Computed properties of NiRu2Al (F-43m)

This crystal was built from NiCu2Al (F-43m; itself made from Cu3Al by substitution) by replacing Cu by Ru.

We optimised the atoms and lattice with plane-wave PBEsol, keeping the symmetry. For comparison we relaxed it with the machine-learned potential PET-OMat-S.

Computing times, on virtual CPUs of a shared Intel Xeon (Granite Rapids) server
Method | k-points | One run
PBEsol | 12×12×12 | 36 s on 1 CPU
r2SCAN | 12×12×12 | 29 s on 1 CPU
PET-OMat-S | n/a | under 1 s on 1 CPU
One run is the wall time to compute the 4-atom cell from scratch, at fixed geometry with those k-points, plus any analysis of its bands, orbitals and charges, which differs between methods.

A machine-learned potential finds that this structure, once disturbed, distorts and gains at least 151 meV per atom. The density of states is a broadened average over interpolated bands, and can be 20% or more from the value at the Fermi level itself. The properties listed below are for a state with no moment on Ni. The Fermi velocity is from interpolated bands, which at times puts it 10 to 20% too low.

{"space_group": "F-43m (No. 216)", "abc_angstrom": [5.898, 5.898, 5.898], "angles": [90, 90, 90], "sites": [["Al", "4a", 0, 0, 0], ["Ni", "4c", 0.25, 0.25, 0.25], ["Ru", "4b", 0, 0, 0.5], ["Ru", "4d", 0.25, 0.25, 0.75]]}

Property | PBEsol | PET-OMat-S
Formation energy (eV/atom) | −0.076 | −0.084
Volume per atom (Å³) | 12.83 | 13.26
Density of states at E_F (states/eV per atom) | 1.21 | n/a
Highest phonon at Γ (cm⁻¹) | 304 | 290
Mean Fermi velocity (10⁵ m/s) | 1.6 | n/a

It has no band gap in PBEsol, and the states at the Fermi level are mainly Ru d and Ni d.

At 0 K, PBEsol finds it unstable against strain.